Computed properties of FeCoRh2As4 (Cc)

This crystal was built from CoRhAs2 (P21/m) by relaxing it anew from a structure of space group Pmn21, then replacing 50% of the Co by Fe in an ordered pattern.

Our DFT code relaxed the cell in r2SCAN, with our DFT code's soft PAW datasets, plane waves to 500 eV, Gaussian smearing of 0.1 eV. That geometry also served for the hybrid HSE06 (our DFT code). A copy was also relaxed with PBEsol (our DFT code).

Computing times, on virtual CPUs of a shared AMD EPYC server
Method | k-points | One run
r2SCAN (our DFT code) | 6×6×6 | 2.4 min on 4 CPUs
r2SCAN (VASP) | 6×6×6 | not given
PBEsol (our DFT code) | 6×6×6 | 3.4 min on 2 CPUs
r2SCAN (our DFT code, second run) | 6×6×6 | 3.1 min on 2 CPUs
HSE06 (our DFT code) | 6×6×6 | 4 min on 16 CPUs
PBEsol+DMFT (w2dynamics) | 6×6×6 | not given
One run is the wall time to compute the 16-atom cell from scratch, at fixed geometry with those k-points, plus any analysis of its bands, orbitals and charges, which differs between methods. DMFT's k-points and times are for primitive cells, which can have fewer atoms, and one run covers its bands and all the iterations of its loop.

The properties listed below are for a state with no moment on Co or Fe. HSE06 tends to make a metal's bands too wide and its moments too large, so a GGA is often nearer to measurement. The density of states is a broadened average over interpolated bands, and can be 20% or more from the value at the Fermi level itself.

The crystal is monoclinic (Cc). Its primitive cell in extended XYZ format, in Å:
16
Lattice="-3.567 5.399 0.0008 -3.567 -5.399 0.0008 3.5657 0 5.992" pbc="T T T"
Fe -3.571 -4.057 0.03
Fe -1.788 -1.342 3.026
Co -3.562 1.334 0.023
Co -1.779 4.065 3.019
As -3.56 -2.958 2.329
As -3.577 2.475 2.374
As -1.777 -2.441 5.325
As -1.794 2.924 5.37
As -3.555 -0.318 4.299
As -0.012 -0.331 4.281
As -5.362 0.331 1.286
As -1.771 0.318 1.303
Rh -3.571 -1.316 0.621
Rh -3.566 4.04 0.622
Rh -1.788 -4.084 3.617
Rh -1.783 1.359 3.618

At 0 K, the machine-learned potential PET-OMat-S finds no imaginary vibration in a supercell of 64 atoms. Its r2SCAN energy of mixing from CoRhAs2 and FeRhAs2 in the Pmn21 structure is −7 meV/atom.

Method | Formation energy (eV/atom) | Volume per atom (Å³) | Density of states within 0.4 eV of E_F (states/eV per atom)
r2SCAN | −0.284 | 14.43 | 0.44
HSE06 | n/a | n/a | 0.27
PBEsol | −0.396 | 14.13 | 0.47

It has no band gap in r2SCAN, and the states at the Fermi level are mainly Co d, Fe d and Rh d. It has none in HSE06 either. Dynamical mean-field theory (PBEsol+DMFT in w2dynamics; U = 7.3 eV and J = 0.88 eV on Co d; U = 6.6 eV and J = 0.82 eV on Fe d; U = 4.5 eV and J = 0.67 eV on Rh d; a static U of 2 eV on As p) describes the paramagnet at 600 K. Such results depend on U and J, and some true Mott insulators stay metals. The paramagnet is a Fermi liquid. It has a mass enhancement of 1.3 and no large unscreened d moment.